Monoclinic Li3BiNi2O6 from first principles

The starting structure is that of Li3Zn2SbO6 (C2/m), with Zn replaced by Ni, and Sb replaced by Bi.

Method
VASP relaxed the atoms and the lattice in PBE+U, with PBE PAW potentials (Li_sv, O, Ni_pv, Bi), a 520 eV cutoff, Gaussian smearing of 0.05 eV, U = 6.2 eV on Ni d and 5×5×5 k-points along the computed cell's own vectors. r2SCAN was run once at that geometry, with no U, from the same starting spins. The spins are collinear and spin–orbit coupling is left out, so no moment has an orbital part. An atom's moment is the part within a sphere round it, so the atoms' moments needn't add up to the cell's. In a test, such moments on V to Ni lay typically 0.2 to 0.4 μB from measured ordered moments. In a test, a search of spin orders like the one below ended with antiparallel spins for three in four known antiferromagnets, and with parallel ones for seven in eight ferromagnets.

Computing times, on virtual CPUs of a shared server
Method | k-points | Work | Runs | Total CPU time
PBE+U (VASP) | 5×5×5 | 1 cell of 12 atoms, relaxed | 12 | 3 h
r2SCAN (VASP) | 5×5×5 | 1 cell of 12 atoms, fixed geometry | 1 | 11 min
A total includes any relaxation, mostly from another method's geometry, and further runs for band edges, spin states, other properties or references, whose cells and meshes can differ.

The PBE+U formation energy is against the pure elements, each relaxed by the same method but with no U on Ni. It includes the fitted corrections of Wang et al. (2021) that the Materials Project uses: −0.687 eV for each O and −2.541 eV for each Ni. In a test on known compounds, such values lay typically 0.05 eV per atom from measured enthalpies, and over 0.18 in one case of ten. It doesn't show whether the crystal is stable against other compounds.

Structure
The crystal is monoclinic (C2/m). Its 12-atom cell in POSCAR format:
Li3BiNi2O6
1.0
2.6555 -4.6215 0.0323
2.6555 4.6215 0.0323
-1.7651 0 4.9315
Li O Ni Bi
3 6 2 1
Direct
0.8182 0.1818 0.5
0.1818 0.8182 0.5
0.5 0.5 0.5
0.0764 0.4125 0.2381
0.2607 0.2607 0.7652
0.9236 0.5875 0.7619
0.4125 0.0764 0.2381
0.7393 0.7393 0.2348
0.5875 0.9236 0.7619
0.6664 0.3336 0
0.3336 0.6664 0
0 0 0

Spin moments in μB, in the same order of atoms:
PBE+U: 0.00 0.00 0.00 0.06 0.07 0.06 0.06 0.07 0.06 1.77 1.77 −0.01
r2SCAN: 0.00 0.00 0.00 0.10 0.11 0.10 0.10 0.11 0.10 1.65 1.65 −0.02

Results
Net spin moment of the 12-atom cell: PBE+U gives 4.00 μB, r2SCAN gives 4.00 μB
Formation energy: PBE+U gives −1.707 eV/atom
Volume: PBE+U gives 10.13 Å³ per atom

In PBE+U the state given has parallel spins, and a gap at the computed k-points. Its spins started with sizes of 1 μB on Ni. The crystal was first relaxed from a start with parallel spins, and two other patterns of signs were then tried at that geometry. The first state is the one given. The nearest other had antiparallel spins that cancel, and lay within 1 meV per atom of Ni of it, above or below. So small a difference leaves the true order open. The relaxation kept the symmetry of the atoms and their starting spins. Any distortions of under 0.02 Å were then averaged out.